Relaxed structures: Ca3YPt4

One point defect at a time was put into Ca3YPt4: Ca vacancy (8-fold site); Y-on-Ca antisite (8-fold site). The perfect cell has 32 atoms. Its lattice was held, and the atoms relaxed.

A neutral Ca vacancy (8-fold site) in Ca3YPt4 (I4/mmm), 32-atom cell, relaxed in r2SCAN:
{"group": "I4/mmm", "cell": {"a": 6.929, "c": 27.844}, "sites": [["Ca", "2b", 0, 0, 0.5], ["Ca", "4d", 0, 0.5, 0.25], ["Ca", "4e", 0, 0, 0.124], ["Ca", "4e", 0, 0, 0.3839], ["Ca", "8g", 0, 0.5, 0.1239], ["Pt", "16m", 0.2266, 0.2266, 0.0553], ["Pt", "16m", 0.2455, 0.2455, 0.3105], ["Y", "4c", 0, 0.5, 0], ["Y", "4e", 0, 0, 0.2499]]}

A neutral Ca vacancy (8-fold site) in Ca3YPt4 (I4/mmm), 32-atom cell, relaxed in PBEsol:
{"group": "I4/mmm", "cell": {"a": 6.857, "c": 27.629}, "sites": [["Ca", "2b", 0, 0, 0.5], ["Ca", "4d", 0, 0.5, 0.25], ["Ca", "4e", 0, 0, 0.1261], ["Ca", "4e", 0, 0, 0.3843], ["Ca", "8g", 0, 0.5, 0.1237], ["Pt", "16m", 0.2212, 0.2212, 0.0547], ["Pt", "16m", 0.2429, 0.2429, 0.3105], ["Y", "4c", 0, 0.5, 0], ["Y", "4e", 0, 0, 0.2493]]}

A neutral Y-on-Ca antisite (8-fold site) in Ca3YPt4 (I4/mmm), 32-atom cell, relaxed in r2SCAN:
{"group": "I4/mmm", "cell": {"a": 6.929, "c": 27.844}, "sites": [["Ca", "2b", 0, 0, 0.5], ["Ca", "4d", 0, 0.5, 0.25], ["Ca", "4e", 0, 0, 0.1254], ["Ca", "4e", 0, 0, 0.3769], ["Ca", "8g", 0, 0.5, 0.1264], ["Pt", "16m", 0.2446, 0.2446, 0.0593], ["Pt", "16m", 0.2479, 0.2479, 0.3099], ["Y", "2a", 0, 0, 0], ["Y", "4c", 0, 0.5, 0], ["Y", "4e", 0, 0, 0.2498]]}

A neutral Y-on-Ca antisite (8-fold site) in Ca3YPt4 (I4/mmm), 32-atom cell, relaxed in PBEsol:
{"group": "I4/mmm", "cell": {"a": 6.857, "c": 27.629}, "sites": [["Ca", "2b", 0, 0, 0.5], ["Ca", "4d", 0, 0.5, 0.25], ["Ca", "4e", 0, 0, 0.1255], ["Ca", "4e", 0, 0, 0.3768], ["Ca", "8g", 0, 0.5, 0.1263], ["Pt", "16m", 0.2446, 0.2446, 0.0593], ["Pt", "16m", 0.2478, 0.2478, 0.3099], ["Y", "2a", 0, 0, 0], ["Y", "4c", 0, 0.5, 0], ["Y", "4e", 0, 0, 0.2498]]}
